Relaxed structures: Ti4AlSiC2

In Ti4AlSiC2 at 20 GPa, every Ti atom was replaced by Zr, Nb or Ta. Each began in the structure of Ti4AlSiC2, and the atoms and the lattice relaxed at 20 GPa within its symmetry.

Zr4AlSiC2 (Pm), at 20 GPa, relaxed in PBEsol (VASP):
{"group": "Pm", "cell": {"a": 4.921, "b": 3.183, "c": 7.429, "beta": 98.98}, "sites": [["Al", "1b", 0.6603, 0.5, 0.0743], ["C", "1a", 0.2272, 0, 0.3977], ["C", "1b", 0.7751, 0.5, 0.604], ["Si", "1a", 0.3326, 0, 0.9207], ["Zr", "1a", 0.7279, 0, 0.3936], ["Zr", "1a", 0.8241, 0, 0.8072], ["Zr", "1b", 0.177, 0.5, 0.192], ["Zr", "1b", 0.2759, 0.5, 0.6106]]}

Zr4AlSiC2 (Pm), at 20 GPa, relaxed in PBE (SIESTA):
{"group": "Pm", "cell": {"a": 4.963, "b": 3.215, "c": 7.464, "beta": 99.11}, "sites": [["Al", "1b", 0.6592, 0.5, 0.0741], ["C", "1a", 0.2269, 0, 0.3974], ["C", "1b", 0.7754, 0.5, 0.6044], ["Si", "1a", 0.3337, 0, 0.9206], ["Zr", "1a", 0.7276, 0, 0.3936], ["Zr", "1a", 0.8249, 0, 0.8079], ["Zr", "1b", 0.1763, 0.5, 0.1913], ["Zr", "1b", 0.276, 0.5, 0.6106]]}

Nb4AlSiC2 (Pm), at 20 GPa, relaxed in PBEsol (VASP):
{"group": "Pm", "cell": {"a": 4.642, "b": 2.999, "c": 7.376, "beta": 98.16}, "sites": [["Al", "1b", 0.6701, 0.5, 0.0786], ["C", "1a", 0.2273, 0, 0.3997], ["C", "1b", 0.775, 0.5, 0.6008], ["Nb", "1a", 0.7263, 0, 0.4016], ["Nb", "1a", 0.8134, 0, 0.8014], ["Nb", "1b", 0.1857, 0.5, 0.1959], ["Nb", "1b", 0.2775, 0.5, 0.6029], ["Si", "1a", 0.3247, 0, 0.9191]]}

Nb4AlSiC2 (Pm), at 20 GPa, relaxed in PBE (SIESTA):
{"group": "Pm", "cell": {"a": 4.685, "b": 3.029, "c": 7.417, "beta": 98.18}, "sites": [["Al", "1b", 0.6692, 0.5, 0.0786], ["C", "1a", 0.2273, 0, 0.3992], ["C", "1b", 0.7751, 0.5, 0.6012], ["Nb", "1a", 0.7262, 0, 0.4017], ["Nb", "1a", 0.8141, 0, 0.802], ["Nb", "1b", 0.1848, 0.5, 0.1954], ["Nb", "1b", 0.2776, 0.5, 0.6027], ["Si", "1a", 0.3256, 0, 0.9191]]}

Ta4AlSiC2 (Pm), at 20 GPa, relaxed in PBEsol (VASP):
{"group": "Pm", "cell": {"a": 4.642, "b": 2.994, "c": 7.37, "beta": 98.18}, "sites": [["Al", "1b", 0.6685, 0.5, 0.0782], ["C", "1a", 0.2272, 0, 0.4003], ["C", "1b", 0.7755, 0.5, 0.6002], ["Si", "1a", 0.3261, 0, 0.9198], ["Ta", "1a", 0.7261, 0, 0.4002], ["Ta", "1a", 0.8135, 0, 0.8022], ["Ta", "1b", 0.185, 0.5, 0.1955], ["Ta", "1b", 0.2781, 0.5, 0.6036]]}

Ta4AlSiC2 (Pm), at 20 GPa, relaxed in PBE (SIESTA):
{"group": "Pm", "cell": {"a": 4.679, "b": 3.021, "c": 7.402, "beta": 98.22}, "sites": [["Al", "1b", 0.6676, 0.5, 0.0782], ["C", "1a", 0.2272, 0, 0.4], ["C", "1b", 0.7757, 0.5, 0.6006], ["Si", "1a", 0.3269, 0, 0.9195], ["Ta", "1a", 0.7262, 0, 0.4004], ["Ta", "1a", 0.8142, 0, 0.8029], ["Ta", "1b", 0.1841, 0.5, 0.1949], ["Ta", "1b", 0.2781, 0.5, 0.6034]]}
